Crystal record: ScV2N (Cmmm)

This crystal was built from ScTi2N (Cmmm) by replacing Ti by V.

The geometry is from r2SCAN (our DFT code, 500 eV cutoff) under symmetry constraints. Values from the hybrid HSE06 (our DFT code) follow a separate relaxation.

Computing times, on virtual CPUs of a shared AMD EPYC server
Method | k-points | One run
r2SCAN (our DFT code) | 9×9×12 | 29 s on 1 CPU
r2SCAN+SOC (our DFT code) | 9×9×12 | 60 s on 1 CPU
HSE06 (our DFT code) | 7×7×10 | 48 s on 2 CPUs
PBEsol+DMFT (w2dynamics) | 16×12×12 | not given
One run is the wall time to compute the 4-atom cell from scratch, at fixed geometry with those k-points, plus any analysis of its bands, orbitals and charges, which differs between methods. DMFT's k-points and times are for primitive cells, which can have fewer atoms, and one run covers its bands and all the iterations of its loop.

The plasma energy is the unscreened one, from the bands' slopes on the Fermi surface, which was sampled on a fine grid of its own, and not on the k-mesh. It is not the plasmon's energy, which is shifted by transitions between bands. Among metals that have been measured, Drude fits to optical data mostly come within 10% of such values for simple and noble metals. They are up to about 40% lower for transition metals and their compounds, and lower still for strongly correlated ones. The mean over directions is a root mean square. The product ρλ of resistivity and mean free path follows from the Fermi surface alone, which was sampled on a fine grid of its own, and not on the k-mesh. It assumes one mean free path λ for all electrons, and gives neither ρ nor λ by itself. The smaller it is, the less resistivity a thin film's or wire's surfaces add. As a guide to real films it is rough: among metals that have been measured, fits to resistivity against thickness match it for some, and are larger for most, at times tenfold. The mean over directions is a harmonic one. HSE06 tends to make a metal's bands too wide and its moments too large, so a GGA is often nearer to measurement.

The crystal is orthorhombic (Cmmm). Its primitive cell in fractional coordinates:
a, b, c = 4.598, 4.598, 2.913 Å; α, β, γ = 90°, 90°, 121.56°
N 0.5 0.5 0
Sc 0 0 0
V 0.6668 0.3332 0.5
V 0.3332 0.6668 0.5

At 0 K, PBEsol in our DFT code finds an imaginary vibration in a supercell of 144 atoms, which may only come from too few k-points, though PBEsol in the program VASP finds no imaginary vibration at the zone centre.

Property | r2SCAN | HSE06
Formation energy (eV/atom) | −0.830 | −0.821
Volume per atom (Å³) | 13.12 | 12.94
Drude plasma energy (mean over directions), in eV | 3.86 | n/a
Resistivity times mean free path, ρλ (mean over directions), in 10⁻¹⁶ Ω m² | 11.6 | n/a

It has no band gap in r2SCAN, and the states at the Fermi level are mainly V d. It has none in HSE06 either. Dynamical mean-field theory (PBEsol+DMFT in w2dynamics; U = 5.8 eV and J = 0.64 eV on V d; a static U of 6 eV on N p) describes the paramagnet at 600 K. Such results depend on U and J, and some true Mott insulators stay metals. The paramagnet is a Fermi liquid. It has a mass enhancement of 1.3 and no large unscreened d moment.